CaV2P4O14 (P-1)

The starting structure is that of SrFe2P4O14 (P-1), with Fe replaced by V, and Sr replaced by Ca.

Method
VASP relaxed the atoms and the lattice in PBE+U, with PBE PAW potentials (O, P, Ca_pv, V_pv), a 520 eV cutoff, Gaussian smearing of 0.05 eV, U = 3.25 eV on V d and 5×3×3 k-points along the computed cell's own vectors. r2SCAN was run once at that geometry, with no U, from the same starting spins. The spins are collinear and spin–orbit coupling is left out, so no moment has an orbital part. An atom's moment is the part within a sphere round it, so the atoms' moments needn't add up to the cell's. In a test, such moments on V to Ni lay typically 0.2 to 0.4 μB from measured ordered moments. In a test, a search of spin orders like the one below ended with antiparallel spins for three in four known antiferromagnets, and with parallel ones for seven in eight ferromagnets.

Computing times, on virtual CPUs of a shared Intel Xeon server
Method | k-points | Work | Runs | Total CPU time
PBE+U (VASP) | 5×3×3 | 1 cell of 21 atoms, relaxed | 15 | 5 h
r2SCAN (VASP) | 5×3×3 | 1 cell of 21 atoms, fixed geometry | 1 | 55 min
A total includes any relaxation, mostly from another method's geometry, and further runs for band edges, spin states, other properties or references, whose cells and meshes can differ.

The PBE+U formation energy is against the pure elements, each relaxed by the same method but with no U on V. It includes the fitted corrections of Wang et al. (2021) that the Materials Project uses: −0.687 eV for each O and −1.700 eV for each V. In a test on known compounds, such values lay typically 0.05 eV per atom from measured enthalpies, and over 0.18 in one case of ten. It doesn't show whether the crystal is stable against other compounds.

Structure
The crystal is triclinic, P-1 (No. 2), with a = 4.873 Å, b = 7.116 Å, c = 7.996 Å, α = 89.3°, β = 87.5°, γ = 73.4°. These and the sites are of the conventional cell, and the computed one has 21 atoms.

Element | Site | Position | Spin moment in PBE+U (μB) | Spin moment in r2SCAN (μB)
O | 2i | 0.0022, 0.7244, 0.3939 | 0.00 | 0.00
O | 2i | 0.6792, 0.5835, 0.2262 | 0.00 | 0.00
O | 2i | 0.4246, 0.2788, 0.1274 | 0.00 | 0.00
O | 2i | 0.2072, 0.0546, 0.2965 | −0.01 | −0.01
O | 2i | 0.6184, 0.1665, 0.4096 | 0.00 | 0.00
O | 2i | 0.1151, 0.6586, 0.0786 | 0.00 | 0.00
O | 2i | 0.2928, 0.0685, 0.8352 | 0.00 | 0.00
P | 2i | 0.1135, 0.2874, 0.7829 | 0.00 | 0.00
P | 2i | 0.4779, 0.1136, 0.2520 | 0.01 | 0.01
Ca | 1h | 1/2, 1/2, 1/2 | 0.00 | 0.00
V | 1b | 0, 0, 1/2 | 1.91 | 1.88
V | 1e | 1/2, 1/2, 0 | 1.89 | 1.85

Results
Net spin moment of the 21-atom cell: PBE+U gives 4.00 μB, r2SCAN gives 4.00 μB
Formation energy: PBE+U gives −2.845 eV/atom
Volume: PBE+U gives 12.64 Å³ per atom

In PBE+U the state given has parallel spins, and a gap at the computed k-points. Its spins started with sizes of 3 μB on V. The crystal was first relaxed from a start with parallel spins, and one other pattern of signs was then tried at that geometry. The first state was taken further. The other had antiparallel spins that don't cancel, with a net moment of 0.23 μB for this cell, and lay 39 meV per atom of V above it. An order that wasn't tried may lie lower. While the symmetry was kept, the lowest of these states had partly filled d levels and no gap. So it was relaxed again with no symmetry, which lets the d orbitals fill otherwise. That lowered it by 55 meV per atom, and gave the structure and values here. The orders weren't compared again. Any distortions of under 0.02 Å were then averaged out.